Relaxed structures: GeI3

In GeI3, every I atom was replaced by Cl or Br. Each began in the structure of GeI3, and the atoms and the lattice relaxed within its symmetry.

GeCl3 (R-3), relaxed in LDA (VASP):
{"group": "R-3", "cell": {"a": 6.072, "c": 20.474}, "sites": [["Cl", "18f", 0.0013, 0.662, 0.2393], ["Ge", "6c", 0, 0, 0.0592]]}

GeBr3 (R-3), relaxed in LDA (VASP):
{"group": "R-3", "cell": {"a": 6.42, "c": 21.02}, "sites": [["Br", "18f", 0.0023, 0.6759, 0.4257], ["Ge", "6c", 0, 0, 0.0578]]}

GeBr3 (R-3), held on the lattice of GeI3, relaxed in HSE06+D3 (VASP):
{"group": "R-3", "cell": {"a": 7.426, "c": 23.456}, "sites": [["Br", "18f", 0.0228, 0.7214, 0.0848], ["Ge", "6c", 0, 0, 0.0524]]}

GeBr3 (R-3), held on the lattice of GeI3, relaxed in rev-vdW-DF2 (Quantum ESPRESSO):
{"group": "R-3", "cell": {"a": 7.199, "c": 22.349}, "sites": [["Br", "18f", 0.0169, 0.6408, 0.7553], ["Ge", "6c", 0, 0, 0.0553]]}

GeBr3 (R-3), held on the lattice of GeI3, relaxed in r2SCAN+D3(BJ) (VASP):
{"group": "R-3", "cell": {"a": 7.245, "c": 22.583}, "sites": [["Br", "18f", 0.0194, 0.6347, 0.7543], ["Ge", "6c", 0, 0, 0.0544]]}

GeBr3 (R-3), held on the lattice of GeI3, relaxed in LDA (VASP):
{"group": "R-3", "cell": {"a": 6.973, "c": 21.739}, "sites": [["Br", "18f", 0.0055, 0.6078, 0.2423], ["Ge", "6c", 0, 0, 0.0565]]}
